Relaxed structures: Nb2AsP3

A uniaxial stress strained Nb2AsP3 along [001]. Positive strain is tensile. Indices refer to the conventional cell of the ordered crystal (Cm). The atoms and the rest of the lattice relaxed, so that the only stress is the imposed one.

Nb2AsP3 (Cm), -0.75% uniaxial strain along [001], relaxed in PBE (Quantum ESPRESSO):
{"group": "Cm", "cell": {"a": 9.005, "b": 3.314, "c": 7.604, "beta": 118.4}, "sites": [["As", "2a", 0.3692, 0.5, 0.4739], ["Nb", "2a", 0.1529, 0, 0.1931], ["Nb", "2a", 0.339, 0.5, 0.8051], ["P", "2a", 0.091, 0.5, 0.8976], ["P", "2a", 0.1475, 0, 0.5296], ["P", "2a", 0.4003, 0, 0.1007]]}

Nb2AsP3 (Cm), -1.5% uniaxial strain along [001], relaxed in PBE (Quantum ESPRESSO):
{"group": "Cm", "cell": {"a": 9.011, "b": 3.319, "c": 7.547, "beta": 118.22}, "sites": [["As", "2a", 0.3693, 0.5, 0.4732], ["Nb", "2a", 0.1532, 0, 0.1929], ["Nb", "2a", 0.3388, 0.5, 0.8054], ["P", "2a", 0.0899, 0.5, 0.8958], ["P", "2a", 0.1473, 0, 0.5302], ["P", "2a", 0.4015, 0, 0.1025]]}

Nb2AsP3 (Cm), -2.25% uniaxial strain along [001], relaxed in PBE (Quantum ESPRESSO):
{"group": "Cm", "cell": {"a": 9.015, "b": 3.324, "c": 7.489, "beta": 118.03}, "sites": [["As", "2a", 0.3694, 0.5, 0.4725], ["Nb", "2a", 0.1535, 0, 0.1927], ["Nb", "2a", 0.3386, 0.5, 0.8058], ["P", "2a", 0.0888, 0.5, 0.894], ["P", "2a", 0.1471, 0, 0.5309], ["P", "2a", 0.4026, 0, 0.1042]]}

Nb2AsP3 (Cm), -2.25% uniaxial strain along [001], other dimensions held, relaxed in PBE (Quantum ESPRESSO):
{"group": "Cm", "cell": {"a": 8.961, "b": 3.309, "c": 7.489, "beta": 118.05}, "sites": [["As", "2a", 0.3693, 0.5, 0.4727], ["Nb", "2a", 0.1533, 0, 0.1928], ["Nb", "2a", 0.3387, 0.5, 0.8057], ["P", "2a", 0.0895, 0.5, 0.8944], ["P", "2a", 0.1473, 0, 0.5306], ["P", "2a", 0.4019, 0, 0.1039]]}
